Relaxed structures: HgSiSe

In HgSiSe, every Se atom was replaced by S or Te. Each began in the structure of HgSiSe, and the atoms and the lattice relaxed within its symmetry.

HgSiSe (Pmn21), relaxed in LDA (VASP):
{"group": "Pmn2_1", "cell": {"a": 3.499, "b": 6.921, "c": 5.268}, "sites": [["Hg", "2a", 0, 0.0573, 0.9852], ["Se", "2a", 0, 0.6274, 0.9708], ["Si", "2a", 0, 0.6315, 0.4956]]}

HgSiSe (Pmn21), relaxed in r2SCAN (our DFT code):
{"group": "Pmn2_1", "cell": {"a": 3.591, "b": 7.623, "c": 5.588}, "sites": [["Hg", "2a", 0, 0.0664, 0.0235], ["Se", "2a", 0, 0.6083, 0.9359], ["Si", "2a", 0, 0.6137, 0.4922]]}

HgSiSe (Pmn21), relaxed in SCAN+rVV10 (VASP):
{"group": "Pmn2_1", "cell": {"a": 3.594, "b": 7.34, "c": 5.48}, "sites": [["Hg", "2a", 0, 0.0716, 0.0081], ["Se", "2a", 0, 0.6139, 0.9464], ["Si", "2a", 0, 0.6177, 0.4972]]}

HgSiSe (Pmn21), relaxed in HSE06 (our DFT code) (doubtful: it relaxed to a cell whose proportions differ from the given one's by over 8%):
{"group": "Pmn2_1", "cell": {"a": 3.527, "b": 8.0, "c": 5.626}, "sites": [["Hg", "2a", 0, 0.0692, 0.0428], ["Se", "2a", 0, 0.6028, 0.9263], ["Si", "2a", 0, 0.6078, 0.4825]]}

HgSiS (Pmn21), relaxed in LDA (VASP):
{"group": "Pmn2_1", "cell": {"a": 3.255, "b": 7.189, "c": 5.074}, "sites": [["Hg", "2a", 0, 0.055, 0.987], ["S", "2a", 0, 0.6075, 0.961], ["Si", "2a", 0, 0.6218, 0.5036]]}

HgSiS (Pmn21), relaxed in r2SCAN (our DFT code):
{"group": "Pmn2_1", "cell": {"a": 3.359, "b": 7.736, "c": 5.428}, "sites": [["Hg", "2a", 0, 0.054, 0.0741], ["S", "2a", 0, 0.5829, 0.9011], ["Si", "2a", 0, 0.6197, 0.4764]]}

HgSiS (Pmn21), relaxed in SCAN+rVV10 (VASP):
{"group": "Pmn2_1", "cell": {"a": 3.339, "b": 7.474, "c": 5.273}, "sites": [["Hg", "2a", 0, 0.0602, 0.0261], ["S", "2a", 0, 0.5929, 0.9303], ["Si", "2a", 0, 0.62, 0.4952]]}

HgSiS (Pmn21), relaxed in HSE06 (our DFT code) (doubtful: it relaxed to a cell whose proportions differ from the given one's by over 8%):
{"group": "Pmn2_1", "cell": {"a": 3.335, "b": 8.033, "c": 5.407}, "sites": [["Hg", "2a", 0, 0.0621, 0.0792], ["S", "2a", 0, 0.5798, 0.9004], ["Si", "2a", 0, 0.6149, 0.472]]}

HgSiTe (Pmn21), unstable to distortion according to a learned potential, relaxed in LDA (VASP):
{"group": "Pmn2_1", "cell": {"a": 3.87, "b": 6.785, "c": 5.643}, "sites": [["Hg", "2a", 0, 0.0743, 0.9853], ["Si", "2a", 0, 0.6465, 0.4926], ["Te", "2a", 0, 0.6406, 0.9737]]}

HgSiTe (Pmn21), unstable to distortion according to a learned potential, relaxed in r2SCAN (our DFT code):
{"group": "Pmn2_1", "cell": {"a": 4.095, "b": 7.102, "c": 5.87}, "sites": [["Hg", "2a", 0, 0.0921, 0.9952], ["Si", "2a", 0, 0.6241, 0.5], ["Te", "2a", 0, 0.6313, 0.9564]]}

HgSiTe (Pmn21), unstable to distortion according to a learned potential, relaxed in SCAN+rVV10 (VASP):
{"group": "Pmn2_1", "cell": {"a": 3.986, "b": 6.783, "c": 5.758}, "sites": [["Hg", "2a", 0, 0.0851, 0.9917], ["Si", "2a", 0, 0.6394, 0.4992], ["Te", "2a", 0, 0.641, 0.9607]]}

HgSiTe (Pmn21), unstable to distortion according to a learned potential, relaxed in HSE06 (our DFT code):
{"group": "Pmn2_1", "cell": {"a": 4.048, "b": 7.442, "c": 5.898}, "sites": [["Hg", "2a", 0, 0.0941, 0.0005], ["Si", "2a", 0, 0.6132, 0.4985], ["Te", "2a", 0, 0.6259, 0.9525]]}

HgSiTe (Pmmn), held on the lattice of HgSiSe, relaxed in PBEsol (our DFT code):
{"group": "Pmmn", "origin": 2, "cell": {"a": 3.539, "b": 5.357, "c": 7.004}, "sites": [["Hg", "2a", 0.25, 0.25, 0.0618], ["Si", "2b", 0.25, 0.75, 0.651], ["Te", "2a", 0.25, 0.25, 0.6422]]}

HgSiTe (Pmmn), held on the lattice of HgSiSe, relaxed in LDA (VASP):
{"group": "Pmmn", "origin": 2, "cell": {"a": 3.511, "b": 5.31, "c": 6.906}, "sites": [["Hg", "2a", 0.25, 0.25, 0.0582], ["Si", "2b", 0.25, 0.75, 0.6563], ["Te", "2a", 0.25, 0.25, 0.6419]]}

HgSiTe (Pmmn), held on the lattice of HgSiSe, relaxed in r2SCAN (our DFT code) (doubtful: it relaxed to a cell whose proportions differ from the given one's by over 8%):
{"group": "Pmmn", "origin": 2, "cell": {"a": 3.577, "b": 5.628, "c": 7.648}, "sites": [["Hg", "2a", 0.25, 0.25, 0.0755], ["Si", "2b", 0.25, 0.75, 0.6214], ["Te", "2a", 0.25, 0.25, 0.6356]]}

HgSiTe (Pmmn), held on the lattice of HgSiSe, relaxed in SCAN+rVV10 (VASP):
{"group": "Pmmn", "origin": 2, "cell": {"a": 3.571, "b": 5.498, "c": 7.329}, "sites": [["Hg", "2a", 0.25, 0.25, 0.0701], ["Si", "2b", 0.25, 0.75, 0.6371], ["Te", "2a", 0.25, 0.25, 0.6395]]}

HgSiTe (Pmmn), held on the lattice of HgSiSe, relaxed in HSE06 (our DFT code) (doubtful: it relaxed to a cell whose proportions differ from the given one's by over 8%):
{"group": "Pmmn", "origin": 2, "cell": {"a": 3.528, "b": 5.642, "c": 8.001}, "sites": [["Hg", "2a", 0.25, 0.25, 0.088], ["Si", "2b", 0.25, 0.75, 0.6006], ["Te", "2a", 0.25, 0.25, 0.6388]]}
